Relaxed structures: Pb2CdSnSe4

One point defect at a time was put into Pb2CdSnSe4: Se-on-Cd antisite; Sn-on-Cd antisite. The perfect cell has 32 atoms. Its lattice was held, and the atoms relaxed.

Pb2CdSnSe4 (P2/m), relaxed in LDA (CP2K):
{"group": "P2/m", "cell": {"a": 7.173, "b": 4.158, "c": 7.223, "beta": 109.51}, "sites": [["Cd", "1f", 0, 0.5, 0.5], ["Pb", "1a", 0, 0, 0], ["Pb", "1e", 0.5, 0.5, 0], ["Se", "2m", 0.2378, 0, 0.7327], ["Se", "2n", 0.2478, 0.5, 0.2618], ["Sn", "1g", 0.5, 0, 0.5]]}

A neutral Se-on-Cd antisite in Pb2CdSnSe4 (P2/m), 32-atom cell, relaxed in r2SCAN (our DFT code):
32
Lattice="4.8847 0 6.9713 -7.3477 8.4938 -0.0019 -7.3477 -8.4938 -0.0019" pbc="T T T"
Pb -7.357 -4.253 0.008
Pb -3.616 -2.183 0.037
Pb -10.979 -2.042 0.009
Pb -11.091 2.101 0.033
Pb -3.631 2.062 0.108
Pb -7.389 4.288 0.122
Se -9.875 -4.065 1.597
Se -6.076 -6.368 1.697
Se -9.737 -0.101 1.712
Se -6.172 2.118 1.741
Se -6.173 -2.118 1.796
Se -2.494 -0.061 1.836
Se -6.249 6.385 1.791
Se -9.707 4.036 1.977
Sn -4.83 -4.288 3.45
Cd -8.631 -2.043 3.409
Sn -4.868 -0.062 3.41
Sn -4.908 4.301 3.438
Cd -1.166 -2.144 3.581
Sn 2.417 -0.029 3.571
Cd -8.519 2.138 3.555
Se -1.313 2.463 4.061
Se -7.561 -4.118 4.961
Se -3.603 -2.123 5.021
Se -7.572 0.072 4.982
Se -3.556 2.167 5.03
Se -3.723 -6.381 5.113
Se -7.361 4.194 5.061
Se -3.635 6.354 5.066
Se 0.142 -0.322 5.227
Pb -2.384 -0.012 6.94
Pb -2.472 -8.469 6.955

A neutral Se-on-Cd antisite in Pb2CdSnSe4 (P2/m), 32-atom cell, relaxed in PBEsol (our DFT code):
32
Lattice="4.821 0 6.8925 -7.2568 8.4012 0.0015 -7.2568 -8.4012 0.0015" pbc="T T T"
Pb -10.908 2.096 0.024
Pb -3.56 -2.128 0.064
Pb -3.593 2.059 0.073
Pb -7.289 4.214 0.061
Se -9.778 -3.992 1.606
Se -9.681 -0.097 1.738
Se -6.061 -6.311 1.757
Se -6.096 -2.132 1.809
Se -6.084 2.087 1.759
Se -6.169 6.308 1.819
Se -2.354 0.008 1.895
Se -9.575 4.022 1.941
Sn -4.807 -4.234 3.407
Cd -8.508 -2.065 3.39
Sn -4.846 -0.018 3.406
Sn -4.837 4.239 3.402
Cd -1.184 -2.062 3.541
Sn 2.384 -0.013 3.489
Cd -8.428 2.145 3.521
Se -1.25 2.312 3.707
Se -7.434 -4.241 4.869
Se -7.429 0.082 4.897
Se -3.587 -2.107 5.016
Se -3.491 2.109 4.99
Se -3.57 6.269 5.036
Se -3.648 -6.319 5.069
Se -7.277 4.216 5.05
Se 0.109 -0.234 5.232
Pb -2.452 -8.389 6.882
Pb -2.462 -4.197 6.888
Pb -6.091 -2.014 6.886
Pb -2.385 -0.021 6.868

A neutral Se-on-Cd antisite in Pb2CdSnSe4 (P2/m), 32-atom cell, relaxed in LDA (CP2K):
32
Lattice="4.7633 0 6.806 -7.1728 8.3152 0.0035 -7.1728 -8.3152 0.0035" pbc="T T T"
Pb -3.536 -2.086 0.042
Pb -10.789 -2.022 0.01
Pb -10.753 2.08 0.022
Pb -3.561 2.061 0.049
Pb -7.194 4.162 0.04
Se -9.661 -3.961 1.592
Se -6.023 -6.247 1.741
Se -9.589 -0.098 1.715
Se -6.013 2.068 1.731
Se -6.024 -2.115 1.774
Se -6.087 6.242 1.79
Se -2.292 0.056 1.881
Se -9.466 3.998 1.901
Sn -4.769 -4.177 3.379
Cd -8.387 -2.063 3.373
Sn -4.785 0 3.38
Sn 2.355 -0.006 3.439
Sn -4.778 4.186 3.379
Cd -1.185 -2.039 3.474
Cd -8.343 2.119 3.467
Se -1.197 2.2 3.529
Se -0.168 4.064 4.818
Se -7.317 0.088 4.856
Se -3.604 -6.254 5.025
Se -3.559 -2.083 4.977
Se -3.503 2.08 4.977
Se -7.184 4.198 5.029
Se -3.534 6.205 4.99
Se 0.091 -0.201 5.189
Pb -2.414 -8.308 6.796
Pb -2.434 -4.146 6.806
Pb -2.377 -0.005 6.795

A neutral Sn-on-Cd antisite in Pb2CdSnSe4 (P2/m), 32-atom cell, relaxed in r2SCAN (our DFT code):
{"group": "C2/m", "cell": {"a": 14.695, "b": 16.988, "c": 8.512, "beta": 125.03}, "sites": [["Cd", "2c", 0, 0, 0.5], ["Cd", "4h", 0, 0.248, 0.5], ["Pb", "2a", 0, 0, 0], ["Pb", "2b", 0, 0.5, 0], ["Pb", "4g", 0, 0.2493, 0], ["Pb", "8j", 0.2491, 0.1252, 0.9979], ["Se", "4i", 0.2441, 0, 0.739], ["Se", "4i", 0.2479, 0.5, 0.7422], ["Se", "8j", 0.0023, 0.3705, 0.2613], ["Se", "8j", 0.0034, 0.1236, 0.2732], ["Se", "8j", 0.2411, 0.2505, 0.7352], ["Sn", "2d", 0, 0.5, 0.5], ["Sn", "8j", 0.2485, 0.1254, 0.5006]]}

A neutral Sn-on-Cd antisite in Pb2CdSnSe4 (P2/m), 32-atom cell, relaxed in PBEsol (our DFT code):
{"group": "C2/m", "cell": {"a": 14.514, "b": 16.802, "c": 8.411, "beta": 124.96}, "sites": [["Cd", "2c", 0, 0, 0.5], ["Cd", "4h", 0, 0.2485, 0.5], ["Pb", "2a", 0, 0, 0], ["Pb", "2b", 0, 0.5, 0], ["Pb", "4g", 0, 0.2484, 0], ["Pb", "8j", 0.2493, 0.1252, 0.998], ["Se", "4i", 0.2437, 0, 0.7381], ["Se", "4i", 0.2479, 0.5, 0.7417], ["Se", "8j", 0.0028, 0.3706, 0.262], ["Se", "8j", 0.0034, 0.1237, 0.2733], ["Se", "8j", 0.2412, 0.2508, 0.735], ["Sn", "2d", 0, 0.5, 0.5], ["Sn", "8j", 0.2491, 0.1253, 0.5008]]}

A neutral Sn-on-Cd antisite in Pb2CdSnSe4 (P2/m), 32-atom cell, relaxed in LDA (CP2K):
{"group": "C2/m", "cell": {"a": 14.346, "b": 16.63, "c": 8.307, "beta": 124.96}, "sites": [["Cd", "2c", 0, 0, 0.5], ["Cd", "4h", 0, 0.2489, 0.5], ["Pb", "2a", 0, 0, 0], ["Pb", "2b", 0, 0.5, 0], ["Pb", "4g", 0, 0.2489, 0], ["Pb", "8j", 0.2494, 0.1251, 0.9982], ["Se", "4i", 0.2444, 0, 0.7401], ["Se", "4i", 0.2484, 0.5, 0.7436], ["Se", "8j", 0.0021, 0.3712, 0.2597], ["Se", "8j", 0.0028, 0.1239, 0.27], ["Se", "8j", 0.2423, 0.2508, 0.7373], ["Sn", "2d", 0, 0.5, 0.5], ["Sn", "8j", 0.2491, 0.1253, 0.5005]]}
